Relaxed structures: Al5PAs4

One point defect at a time was put into Al5PAs4: As-on-Al antisite (site 2 of 5); P-on-As antisite (site 3 of 4). The perfect cell has 40 atoms. Its lattice was held, and the atoms relaxed.

A neutral As-on-Al antisite (site 2 of 5) in Al5PAs4 (R3m), 40-atom cell, spin-polarized, relaxed in PBEsol (GPAW):
{"group": "R3m", "cell": {"a": 7.98, "c": 48.859}, "sites": [["Al", "3a", 0, 0, 0.0991], ["Al", "3a", 0, 0, 0.2985], ["Al", "3a", 0, 0, 0.5006], ["Al", "3a", 0, 0, 0.6995], ["Al", "9b", 0.0003, 0.5001, 0.1], ["Al", "9b", 0.0012, 0.5006, 0.2988], ["Al", "9b", 0.167, 0.3341, 0.0325], ["Al", "9b", 0.1677, 0.3354, 0.8335], ["Al", "9b", 0.1687, 0.3375, 0.2356], ["As", "3a", 0, 0, 0.1492], ["As", "3a", 0, 0, 0.3487], ["As", "3a", 0, 0, 0.551], ["As", "3a", 0, 0, 0.7498], ["As", "3a", 0, 0, 0.9011], ["As", "9b", 0, 0.5, 0.1504], ["As", "9b", 0.0002, 0.5001, 0.349], ["As", "9b", 0.1673, 0.3345, 0.0827], ["As", "9b", 0.1755, 0.351, 0.8838], ["P", "3a", 0, 0, 0.9516], ["P", "9b", 0.1668, 0.3337, 0.2839]]}

A neutral P-on-As antisite (site 3 of 4) in Al5PAs4 (R3m), 40-atom cell, relaxed in PBEsol (GPAW):
{"group": "R3m", "cell": {"a": 7.98, "c": 48.859}, "sites": [["Al", "3a", 0, 0, 0], ["Al", "3a", 0, 0, 0.2007], ["Al", "3a", 0, 0, 0.4019], ["Al", "3a", 0, 0, 0.5999], ["Al", "3a", 0, 0, 0.7984], ["Al", "9b", 0.0003, 0.5001, 0.0008], ["Al", "9b", 0.0003, 0.5002, 0.1993], ["Al", "9b", 0.001, 0.5005, 0.7987], ["Al", "9b", 0.167, 0.334, 0.7348], ["Al", "9b", 0.1701, 0.3402, 0.9328], ["As", "3a", 0, 0, 0.0505], ["As", "3a", 0, 0, 0.6503], ["As", "3a", 0, 0, 0.8488], ["As", "9b", 0.0004, 0.5002, 0.0511], ["As", "9b", 0.0019, 0.501, 0.8492], ["As", "9b", 0.1669, 0.3338, 0.5829], ["As", "9b", 0.1674, 0.3348, 0.9833], ["P", "3a", 0, 0, 0.2497], ["P", "3a", 0, 0, 0.4506], ["P", "9b", 0.1668, 0.3337, 0.7835]]}
